Relaxed structures: ZnS

Films of ZnS with (110) faces were cut to different thicknesses. Each has the bulk's composition, and bare surfaces. The in-plane lattice was held at the bulk's, and all atoms relaxed.

The (110) surface of ZnS (F-43m), 3.9 Å film, relaxed in r2SCAN:
4
Lattice="3.8108 0 0 0 5.3893 0 0 0 14.9259" pbc="T T F"
S 0 3.84 6.374
Zn 1.905 2.897 7.149
Zn 0 0.202 7.777
S 1.905 1.145 8.551

The (110) surface of ZnS (F-43m), 7.7 Å film, relaxed in r2SCAN:
8
Lattice="3.8108 0 0 0 5.3893 0 0 0 18.7778" pbc="T T F"
S 0 4.001 6.391
Zn 1.905 2.95 6.982
Zn 0 5.28 8.308
S 1.905 1.242 8.486
S 0 3.937 10.292
Zn 1.905 2.585 10.47
Zn 0 0.256 11.796
S 1.905 1.306 12.387

The (110) surface of ZnS (F-43m), 11.6 Å film, relaxed in r2SCAN:
12
Lattice="3.8108 0 0 0 5.3893 0 0 0 22.6296" pbc="T T F"
S 0 4.045 6.421
Zn 1.905 2.987 6.987
Zn 0 5.309 8.358
S 1.905 1.269 8.484
S 0 3.979 10.326
Zn 1.905 2.622 10.409
Zn 0 5.316 12.221
S 1.905 1.284 12.304
S 0 3.963 14.146
Zn 1.905 2.614 14.272
Zn 0 0.292 15.642
S 1.905 1.35 16.208

The (110) surface of ZnS (F-43m), 15.4 Å film, relaxed in r2SCAN:
16
Lattice="3.8108 0 0 0 5.3893 0 0 0 26.4814" pbc="T T F"
S 0 4.065 6.444
Zn 1.905 3.005 7.005
Zn 0 5.325 8.384
S 1.905 1.286 8.499
Zn 1.905 2.643 10.417
S 0 3.999 10.355
S 1.905 1.292 12.305
Zn 0 5.333 12.266
Zn 1.905 2.638 14.216
S 0 3.986 14.177
S 1.905 1.305 16.126
Zn 0 5.338 16.064
S 0 3.98 17.982
Zn 1.905 2.63 18.097
Zn 0 0.31 19.477
S 1.905 1.37 20.037
